Relaxed structures: K2CdSbH

Films of K2CdSbH with (010) faces were cut to different thicknesses. Each has the bulk's composition, and bare surfaces. Indices refer to the conventional cell of the ordered crystal (P21/m). The in-plane lattice was held at the bulk's, and all atoms relaxed.

The (010) surface of K2CdSbH (P21/m), 4.8 Å film, relaxed in HSE06 (VASP):
10
Lattice="8.4895 0.0211 0 -2.2757 7.1624 0 0 0 15.3882" pbc="T T F"
K 2.63 6.461 5.889
Sb 4.94 2.704 6.626
H 1.124 1.001 6.674
Cd 2.167 2.508 6.906
K -1.436 5.467 6.851
K 7.65 1.717 8.537
Cd 4.047 4.676 8.482
H 5.089 6.182 8.714
Sb 1.274 4.48 8.762
K 3.584 0.723 9.499

The (010) surface of K2CdSbH (P21/m), 4.8 Å film, relaxed in PBEsol (VASP):
10
Lattice="8.3248 -0.0002 0 -2.2493 7.0691 0 0 0 15.3882" pbc="T T F"
K 2.648 6.32 5.919
Sb 4.836 2.65 6.59
H 1.022 1 6.683
K -1.387 5.395 6.82
Cd 2.083 2.475 6.915
Cd 3.993 4.594 8.473
K 7.462 1.674 8.568
H 5.054 6.069 8.705
Sb 1.24 4.419 8.798
K 3.427 0.749 9.469

The (010) surface of K2CdSbH (P21/m), 4.8 Å film, relaxed in r2SCAN (VASP):
10
Lattice="8.4282 0.0117 0 -2.2671 7.1292 0 0 0 15.3882" pbc="T T F"
K 2.699 6.382 5.889
Sb 4.892 2.691 6.574
H 1.079 1 6.702
K -1.398 5.437 6.825
Cd 2.126 2.498 6.919
Cd 4.035 4.643 8.469
K 7.559 1.704 8.563
H 5.082 6.141 8.686
Sb 1.269 4.45 8.814
K 3.462 0.758 9.499

The (010) surface of K2CdSbH (P21/m), 7.2 Å film, relaxed in HSE06 (VASP):
15
Lattice="8.4895 0.0211 0 -2.2757 7.1624 0 0 0 17.7764" pbc="T T F"
K 3.119 6.145 5.936
Sb 4.743 2.943 6.283
K -1.474 5.576 6.807
H 0.989 1.128 6.929
Cd 2.062 2.619 6.916
K 3.957 0.72 8.888
K 7.489 1.875 8.888
Cd 4.315 4.274 8.888
Sb 1.221 4.586 8.888
H 4.967 6.122 8.888
H 0.989 1.128 10.848
Cd 2.062 2.619 10.861
K -1.474 5.576 10.969
Sb 4.743 2.943 11.494
K 3.119 6.145 11.84

The (010) surface of K2CdSbH (P21/m), 7.2 Å film, relaxed in PBEsol (VASP):
15
Lattice="8.3248 -0.0002 0 -2.2493 7.0691 0 0 0 17.7764" pbc="T T F"
K 3.074 6.071 6.033
Sb 4.664 2.878 6.297
K -1.428 5.491 6.805
Cd 1.993 2.59 6.904
H 0.939 1.101 6.97
K 3.706 0.734 8.888
K 7.311 1.823 8.888
Cd 4.258 4.196 8.888
Sb 1.221 4.524 8.888
H 4.921 6.009 8.888
H 0.939 1.101 10.807
Cd 1.993 2.59 10.873
K -1.428 5.491 10.971
Sb 4.664 2.878 11.479
K 3.074 6.071 11.743

The (010) surface of K2CdSbH (P21/m), 7.2 Å film, relaxed in r2SCAN (VASP):
15
Lattice="8.4282 0.0117 0 -2.2671 7.1292 0 0 0 17.7764" pbc="T T F"
K 3.114 6.147 6.012
Sb 4.724 2.904 6.281
K -1.452 5.536 6.778
Cd 2.036 2.625 6.896
H 1.003 1.109 6.972
K 3.723 0.737 8.888
K 7.402 1.84 8.888
Cd 4.315 4.234 8.888
Sb 1.218 4.562 8.888
H 4.962 6.069 8.888
H 1.003 1.109 10.804
Cd 2.036 2.625 10.88
K -1.452 5.536 10.999
Sb 4.724 2.904 11.495
K 3.114 6.147 11.764
